Relaxed structures: Co3NiAl3

Films of Co3NiAl3 with (11-20) faces were cut to different thicknesses. Each has the bulk's composition, and bare surfaces. The in-plane lattice was held at the bulk's, and all atoms relaxed.

Co3NiAl3 (R3m), spin-polarized, relaxed in r2SCAN (doubtful):
{"group": "R3m", "cell": {"a": 2.653, "c": 42.24}, "sites": [["Al", "3a", 0, 0, 0.0048], ["Al", "3a", 0, 0, 0.2817], ["Al", "3a", 0, 0, 0.4286], ["Co", "3a", 0, 0, 0.144], ["Co", "3a", 0, 0, 0.5683], ["Co", "3a", 0, 0, 0.7164], ["Ni", "3a", 0, 0, 0.8561]]}

The (11-20) surface of Co3NiAl3 (R3m), 4.0 Å film, spin-polarized, relaxed in PBEsol:
21
Lattice="14.0139 0.0011 0 -0.4969 4.5421 0 0 0 15.6395" pbc="T T F"
Al 2.129 1.112 6.291
Al 13.55 2.126 6.32
Al 9.956 0.341 6.43
Co 7.791 1.624 6.702
Ni 5.716 2.929 6.695
Co 11.563 3.548 6.691
Co 3.634 4.213 6.701
Ni 5.954 0.662 7.82
Co 11.797 1.278 7.82
Co 3.862 1.929 7.82
Al 9.675 2.593 7.82
Al 1.735 3.271 7.82
Co 7.566 3.944 7.82
Al 13.434 4.516 7.82
Co 7.791 1.624 8.937
Ni 5.716 2.929 8.944
Co 11.563 3.548 8.949
Co 3.634 4.213 8.938
Al 9.956 0.341 9.209
Al 2.129 1.112 9.348
Al 13.55 2.126 9.319

The (11-20) surface of Co3NiAl3 (R3m), 4.0 Å film, spin-polarized, relaxed in r2SCAN (doubtful):
21
Lattice="14.1767 0.0116 0 -0.4993 4.5636 0 0 0 15.6395" pbc="T T F"
Al 2.092 1.129 6.322
Al 13.787 2.146 6.336
Al 10.064 0.319 6.391
Co 11.711 3.533 6.647
Co 7.878 1.612 6.688
Ni 5.773 2.972 6.709
Co 3.668 4.304 6.678
Ni 5.999 0.7 7.82
Co 11.966 1.237 7.82
Co 3.89 1.994 7.82
Al 9.788 2.596 7.82
Al 1.764 3.326 7.82
Co 7.65 3.951 7.82
Al 13.624 4.505 7.82
Ni 5.773 2.972 8.93
Co 7.878 1.612 8.952
Co 11.711 3.533 8.992
Co 3.668 4.304 8.962
Al 10.064 0.319 9.249
Al 2.092 1.129 9.318
Al 13.787 2.146 9.304

The (11-20) surface of Co3NiAl3 (R3m), 5.3 Å film, spin-polarized, relaxed in PBEsol:
28
Lattice="14.0139 0.0011 0 -0.4969 4.5421 0 0 0 16.9593" pbc="T T F"
Al 2.153 1.031 6.251
Al 13.51 2.136 6.251
Al 9.932 0.367 6.394
Co 11.552 3.593 6.676
Co 7.797 1.676 6.842
Ni 5.715 2.921 6.808
Co 3.662 4.195 6.786
Co 11.809 1.281 7.731
Al 1.743 3.222 7.725
Ni 5.963 0.657 7.791
Co 3.831 1.899 7.798
Al 9.75 2.638 7.787
Co 7.598 3.963 7.783
Al 13.371 4.495 7.775
Al 9.998 0.367 9.172
Al 1.992 0.951 9.234
Co 7.846 1.692 9.177
Al 13.619 2.224 9.184
Ni 5.715 2.928 9.168
Co 11.56 3.552 9.229
Co 3.583 4.17 9.161
Co 7.548 3.947 10.118
Ni 5.963 0.65 10.151
Co 3.91 1.924 10.173
Co 11.8 1.322 10.283
Al 9.683 2.638 10.565
Al 1.905 3.302 10.708
Al 13.261 4.407 10.708

The (11-20) surface of Co3NiAl3 (R3m), 5.3 Å film, spin-polarized, relaxed in r2SCAN (doubtful):
28
Lattice="14.1767 0.0116 0 -0.4993 4.5636 0 0 0 16.9593" pbc="T T F"
Al 2.105 1.055 6.264
Al 13.798 2.178 6.281
Al 10.025 0.358 6.405
Co 11.721 3.579 6.71
Co 7.882 1.678 6.811
Ni 5.744 2.948 6.801
Co 3.672 4.279 6.76
Co 11.974 1.265 7.719
Al 1.767 3.253 7.728
Ni 6.019 0.659 7.79
Co 3.88 1.921 7.786
Al 9.833 2.636 7.778
Co 7.636 3.975 7.787
Al 13.614 4.534 7.768
Al 10.082 0.354 9.182
Al 2.017 0.972 9.232
Co 7.886 1.694 9.172
Al 13.863 2.252 9.191
Ni 5.769 2.941 9.169
Co 11.724 3.546 9.241
Co 3.631 4.203 9.174
Co 7.632 3.96 10.149
Ni 5.993 0.666 10.158
Co 11.971 1.297 10.249
Co 3.921 1.997 10.199
Al 9.775 2.64 10.554
Al 1.855 3.337 10.695
Al 13.549 4.46 10.679

The (11-20) surface of Co3NiAl3 (R3m), 6.6 Å film, spin-polarized, relaxed in PBEsol:
35
Lattice="14.0139 0.0011 0 -0.4969 4.5421 0 0 0 18.2791" pbc="T T F"
Al 2.201 1.014 6.249
Al 13.509 2.17 6.23
Al 9.86 0.344 6.366
Co 11.535 3.622 6.593
Ni 5.728 2.938 6.844
Co 3.684 4.224 6.823
Co 7.789 1.655 6.855
Co 11.794 1.243 7.632
Al 9.77 2.645 7.748
Al 1.725 3.2 7.665
Al 13.398 4.49 7.694
Ni 5.968 0.667 7.901
Co 3.849 1.919 7.855
Co 7.587 3.959 7.885
Al 10.041 0.385 9.14
Al 2.021 0.946 9.14
Co 7.883 1.7 9.14
Al 13.475 2.173 9.14
Ni 5.718 2.921 9.14
Co 11.582 3.602 9.14
Co 3.568 4.143 9.14
Ni 5.968 0.667 10.378
Co 3.849 1.919 10.424
Co 7.587 3.959 10.394
Al 9.77 2.645 10.531
Co 11.794 1.243 10.647
Al 1.725 3.2 10.614
Al 13.398 4.49 10.585
Co 7.789 1.655 11.424
Ni 5.728 2.938 11.435
Co 3.684 4.224 11.456
Co 11.535 3.622 11.686
Al 9.86 0.344 11.913
Al 2.201 1.014 12.03
Al 13.509 2.17 12.05

The (11-20) surface of Co3NiAl3 (R3m), 6.6 Å film, spin-polarized, relaxed in r2SCAN (doubtful):
35
Lattice="14.1767 0.0116 0 -0.4993 4.5636 0 0 0 18.2791" pbc="T T F"
Al 2.156 1.034 6.247
Al 10.001 0.37 6.349
Al 13.77 2.202 6.262
Co 11.693 3.623 6.67
Co 7.852 1.599 6.821
Ni 5.794 2.963 6.834
Co 3.706 4.28 6.79
Co 11.96 1.302 7.66
Al 9.809 2.648 7.728
Al 1.745 3.241 7.675
Al 13.617 4.544 7.713
Co 3.906 1.954 7.791
Ni 6.017 0.652 7.907
Co 7.64 3.951 7.899
Al 10.166 0.4 9.14
Al 2.074 0.972 9.14
Co 7.903 1.684 9.14
Al 13.734 2.232 9.14
Ni 5.752 2.884 9.14
Co 11.722 3.593 9.14
Co 3.614 4.168 9.14
Ni 6.017 0.652 10.372
Co 7.64 3.951 10.38
Co 3.906 1.954 10.488
Co 11.96 1.302 10.619
Al 9.809 2.648 10.551
Al 1.745 3.241 10.604
Al 13.617 4.544 10.566
Ni 5.794 2.963 11.445
Co 7.852 1.599 11.458
Co 3.706 4.28 11.489
Co 11.693 3.623 11.609
Al 10.001 0.37 11.931
Al 2.156 1.034 12.032
Al 13.77 2.202 12.017
